In4Ni4BiSb3 (P-43m)

In4Ni4BiSb3 was derived from InNiSb (F-43m) by replacing 25% of the Sb by Bi in an ordered pattern.

How was it computed?
Structure relaxed by r2SCAN in our DFT code. Relaxed separately: the hybrid HSE06 (our DFT code), PBEsol (our DFT code) and the machine-learned potential PET-OMat-S.

Computing times, on virtual CPUs of a shared AMD EPYC server
Method | k-points | One run
r2SCAN (our DFT code) | 5×5×5 | 44 s on 1 CPU
PBEsol (our DFT code) | 5×5×5 | 28 s on 1 CPU
LAK (VASP) | 5×5×5 | not given
HSE06 (our DFT code) | 5×5×5 | 68 s on 8 CPUs
PET-OMat-S | n/a | under 1 s on 1 CPU
PBEsol+DMFT (w2dynamics) | 6×6×6 | not given
One run is the wall time to compute the 12-atom cell from scratch, at fixed geometry with those k-points, plus any analysis of its bands, orbitals and charges, which differs between methods. DMFT's k-points and times are for primitive cells, which can have fewer atoms, and one run covers its bands and all the iterations of its loop.

The properties listed below are for a state with no moment on Ni. HSE06 tends to make a metal's bands too wide and its moments too large, so a GGA is often nearer to measurement. The density of states is a broadened average over interpolated bands, and can be 20% or more from the value at the Fermi level itself.

Where are the atoms?
data_In4Ni4BiSb3
_symmetry_space_group_name_H-M 'P-43m'
_symmetry_Int_Tables_number 215
_cell_length_a 6.262
_cell_length_b 6.262
_cell_length_c 6.262
_cell_angle_alpha 90
_cell_angle_beta 90
_cell_angle_gamma 90
loop_
_atom_site_label
_atom_site_fract_x
_atom_site_fract_y
_atom_site_fract_z
Ni1 0.2564 0.2564 0.7436
In1 0.5 0.5 0.5
In2 0 0 0.5
Bi1 0 0 0
Sb1 0 0.5 0.5

What is known of its stability?
At 0 K, r2SCAN finds no imaginary vibration at the zone centre.

What does the calculation predict?
Property | Method and value
Formation energy (eV/atom) | r2SCAN gives −0.137, HSE06 gives −0.192, PBEsol gives −0.142, PET-OMat-S gives −0.113
Volume per atom (Å³) | r2SCAN gives 20.46, HSE06 gives 20.28, PBEsol gives 20.14, PET-OMat-S gives 21.02
Bulk modulus (GPa) | HSE06 gives 91, PBEsol gives 92, PET-OMat-S gives 77
Density of states within 0.4 eV of E_F (states/eV per atom) | r2SCAN gives 0.40, HSE06 gives 0.34, PBEsol gives 0.43

It has no band gap in r2SCAN. It has none in HSE06 either. Dynamical mean-field theory (PBEsol+DMFT in w2dynamics; U = 8.5 eV and J = 0.93 eV on Ni d; a static U of 2 eV on Sb p) describes the paramagnet at 600 K. Such results depend on U and J, and some true Mott insulators stay metals. The paramagnet is a Fermi liquid. It has a mass enhancement of 1.2 and no large unscreened d moment.